Relaxed structures: CsPbBr3

In CsPbBr3, every Br atom was replaced by F, Cl or I. Each began in the structure of CsPbBr3, and the atoms and the lattice relaxed within its symmetry.

CsPbCl3 (Pm-3m), held on the lattice of CsPbBr3, relaxed in PBE (GPAW):
{"group": "Pm-3m", "cell": {"a": 6.007}, "sites": [["Cl", "3c", 0, 0.5, 0.5], ["Cs", "1a", 0, 0, 0], ["Pb", "1b", 0.5, 0.5, 0.5]]}
